Relaxed structures: NiP2

Biaxial strain was applied to NiP2 in the (100) plane. Positive strain is tensile. The atoms and the rest of the lattice relaxed, so that the only stress is the imposed one.

NiP2 (C2/c), relaxed in PBEsol (VASP):
{"group": "C2/c", "cell": {"a": 6.321, "b": 5.566, "c": 5.578, "beta": 119.68}, "sites": [["Ni", "4d", 0.25, 0.25, 0.5], ["P", "8f", 0.2007, 0.3866, 0.8351]]}

NiP2 (C2/c), relaxed in PW91 (GPAW):
{"group": "C2/c", "cell": {"a": 6.521, "b": 5.613, "c": 5.633, "beta": 119.33}, "sites": [["Ni", "4d", 0.25, 0.25, 0.5], ["P", "8f", 0.1955, 0.3852, 0.833]]}

NiP2 (C2/c), -1.6% biaxial strain in the (100) plane, relaxed in PBEsol (VASP):
{"group": "C2/c", "cell": {"a": 6.416, "b": 5.477, "c": 5.489, "beta": 119.41}, "sites": [["Ni", "4d", 0.25, 0.25, 0.5], ["P", "8f", 0.1964, 0.3861, 0.8323]]}

NiP2 (C2/c), -1.6% biaxial strain in the (100) plane, relaxed in LDA (CP2K):
{"group": "C2/c", "cell": {"a": 6.348, "b": 5.438, "c": 5.446, "beta": 119.44}, "sites": [["Ni", "4d", 0.25, 0.25, 0.5], ["P", "8f", 0.1974, 0.3864, 0.8327]]}

NiP2 (C2/c), -0.8% biaxial strain in the (100) plane, relaxed in PBEsol (VASP):
{"group": "C2/c", "cell": {"a": 6.364, "b": 5.521, "c": 5.533, "beta": 119.54}, "sites": [["Ni", "4d", 0.25, 0.25, 0.5], ["P", "8f", 0.1987, 0.3864, 0.8338]]}

NiP2 (C2/c), -0.8% biaxial strain in the (100) plane, relaxed in LDA (CP2K):
{"group": "C2/c", "cell": {"a": 6.298, "b": 5.482, "c": 5.49, "beta": 119.56}, "sites": [["Ni", "4d", 0.25, 0.25, 0.5], ["P", "8f", 0.1997, 0.3867, 0.8341]]}

NiP2 (C2/c), +0.8% biaxial strain in the (100) plane, relaxed in PBEsol (VASP):
{"group": "C2/c", "cell": {"a": 6.284, "b": 5.611, "c": 5.623, "beta": 119.83}, "sites": [["Ni", "4d", 0.25, 0.25, 0.5], ["P", "8f", 0.2025, 0.3868, 0.8363]]}

NiP2 (C2/c), +0.8% biaxial strain in the (100) plane, relaxed in LDA (CP2K):
{"group": "C2/c", "cell": {"a": 6.22, "b": 5.571, "c": 5.578, "beta": 119.88}, "sites": [["Ni", "4d", 0.25, 0.25, 0.5], ["P", "8f", 0.2035, 0.3871, 0.8366]]}

NiP2 (C2/c), +1.6% biaxial strain in the (100) plane, relaxed in PBEsol (VASP):
{"group": "C2/c", "cell": {"a": 6.251, "b": 5.655, "c": 5.667, "beta": 120.0}, "sites": [["Ni", "4d", 0.25, 0.25, 0.5], ["P", "8f", 0.2041, 0.3869, 0.8374]]}

NiP2 (C2/c), +1.6% biaxial strain in the (100) plane, relaxed in PW91 (GPAW):
{"group": "C2/c", "cell": {"a": 6.453, "b": 5.703, "c": 5.723, "beta": 119.68}, "sites": [["Ni", "4d", 0.25, 0.25, 0.5], ["P", "8f", 0.1986, 0.3856, 0.8352]]}

NiP2 (C2/c), +1.6% biaxial strain in the (100) plane, relaxed in r2SCAN (VASP):
{"group": "C2/c", "cell": {"a": 6.402, "b": 5.657, "c": 5.68, "beta": 119.51}, "sites": [["Ni", "4d", 0.25, 0.25, 0.5], ["P", "8f", 0.1979, 0.385, 0.8355]]}

NiP2 (C2/c), +1.6% biaxial strain in the (100) plane, relaxed in LDA (CP2K):
{"group": "C2/c", "cell": {"a": 6.189, "b": 5.615, "c": 5.623, "beta": 120.07}, "sites": [["Ni", "4d", 0.25, 0.25, 0.5], ["P", "8f", 0.2051, 0.3872, 0.8376]]}

NiP2 (C2/c), +1.6% biaxial strain in the (100) plane, other dimensions held, relaxed in PBEsol (VASP):
{"group": "C2/c", "cell": {"a": 6.346, "b": 5.655, "c": 5.667, "beta": 120.07}, "sites": [["Ni", "4d", 0.25, 0.25, 0.5], ["P", "8f", 0.2015, 0.3867, 0.8359]]}

NiP2 (C2/c), +1.6% biaxial strain in the (100) plane, other dimensions held, relaxed in LDA (CP2K):
{"group": "C2/c", "cell": {"a": 6.281, "b": 5.615, "c": 5.623, "beta": 120.1}, "sites": [["Ni", "4d", 0.25, 0.25, 0.5], ["P", "8f", 0.2025, 0.3871, 0.8361]]}
